Relaxed structures: InSnBi

Films of InSnBi with (110) faces were cut to different thicknesses. Each has the bulk's composition, and bare surfaces. The in-plane lattice was held at the bulk's, and all atoms relaxed.

InSnBi (F-43m), relaxed in PBEsol (GPAW):
{"group": "F-43m", "cell": {"a": 7.3}, "sites": [["Bi", "4b", 0, 0, 0.5], ["In", "4a", 0, 0, 0], ["Sn", "4c", 0.25, 0.25, 0.25]]}

The (110) surface of InSnBi (F-43m), 5.2 Å film, relaxed in r2SCAN (VASP):
6
Lattice="7.3948 0 0 0 5.2289 0 0 0 15.5844" pbc="T T F"
Sn 5.154 0 6.144
Bi 0.491 2.614 6.599
In 3.598 2.614 7.065
In 7.296 0 8.519
Bi 4.188 0 8.985
Sn 1.457 2.614 9.44

The (110) surface of InSnBi (F-43m), 5.2 Å film, relaxed in PBEsol (GPAW):
6
Lattice="7.3004 0 0 0 5.1622 0 0 0 15.5844" pbc="T T F"
Sn 5.257 0 6.153
Bi 0.335 2.581 6.669
In 3.533 2.581 6.903
In 7.184 0 8.682
Bi 3.985 0 8.915
Sn 1.607 2.581 9.431

The (110) surface of InSnBi (F-43m), 7.8 Å film, relaxed in r2SCAN (VASP):
9
Lattice="7.3948 0 0 0 5.2289 0 0 0 18.1687" pbc="T T F"
Sn 5.568 0 6.353
Bi 7.33 2.614 6.47
In 3.82 2.614 6.931
Bi 4.06 0 9.084
In 7.269 0 9.084
Sn 1.452 2.614 9.084
In 3.82 2.614 11.237
Bi 7.33 2.614 11.698
Sn 5.568 0 11.816

The (110) surface of InSnBi (F-43m), 7.8 Å film, relaxed in PBEsol (GPAW):
9
Lattice="7.3004 0 0 0 5.1622 0 0 0 18.1687" pbc="T T F"
Sn 5.49 0 6.399
Bi 7.244 2.581 6.53
In 3.781 2.581 6.876
Bi 3.892 0 9.084
In 7.165 0 9.084
Sn 1.539 2.581 9.084
In 3.781 2.581 11.293
Bi 7.244 2.581 11.638
Sn 5.49 0 11.77

The (110) surface of InSnBi (F-43m), 10.3 Å film, relaxed in r2SCAN (VASP):
12
Lattice="7.3948 0 0 0 5.2289 0 0 0 20.7531" pbc="T T F"
Sn 5.513 0 6.471
In 3.691 2.614 6.488
Bi 7.268 2.614 6.765
In 0.002 0 9.006
Bi 3.803 0 9.038
Sn 1.907 2.614 9.128
Sn 5.604 0 11.625
Bi 0.106 2.614 11.715
In 3.7 2.614 11.747
Bi 3.571 0 13.988
In 7.388 0 14.265
Sn 1.815 2.614 14.282

The (110) surface of InSnBi (F-43m), 10.3 Å film, relaxed in PBEsol (GPAW):
12
Lattice="7.3004 0 0 0 5.1622 0 0 0 20.7531" pbc="T T F"
Sn 5.468 0 6.43
In 3.587 2.581 6.574
Bi 7.249 2.581 6.804
In 0.013 0 8.967
Bi 3.727 0 8.952
Sn 1.858 2.581 9.243
Sn 5.508 0 11.51
Bi 0.077 2.581 11.801
In 3.663 2.581 11.786
Bi 3.599 0 13.949
In 7.237 0 14.179
Sn 1.818 2.581 14.323

The (110) surface of InSnBi (F-43m), 12.9 Å film, relaxed in r2SCAN (VASP):
15
Lattice="7.3948 0 0 0 5.2289 0 0 0 23.3374" pbc="T T F"
Sn 5.571 0 6.273
Bi 7.349 2.614 6.57
In 3.871 2.614 6.698
Bi 3.864 0 8.936
In 7.279 0 8.933
Sn 1.724 2.614 9.11
Sn 5.523 0 11.669
In 3.693 2.614 11.669
Bi 7.264 2.614 11.669
Sn 1.724 2.614 14.227
Bi 3.864 0 14.401
In 7.279 0 14.404
In 3.871 2.614 16.639
Bi 7.349 2.614 16.768
Sn 5.571 0 17.064

The (110) surface of InSnBi (F-43m), 12.9 Å film, relaxed in PBEsol (GPAW):
15
Lattice="7.3004 0 0 0 5.1622 0 0 0 23.3374" pbc="T T F"
Sn 5.492 0 6.347
Bi 7.249 2.581 6.633
In 3.775 2.581 6.704
Bi 3.768 0 8.995
In 7.195 0 8.988
Sn 1.752 2.581 9.136
Sn 5.472 0 11.669
In 3.671 2.581 11.669
Bi 7.223 2.581 11.669
Sn 1.752 2.581 14.202
Bi 3.768 0 14.342
In 7.195 0 14.349
In 3.775 2.581 16.634
Bi 7.249 2.581 16.704
Sn 5.492 0 16.991
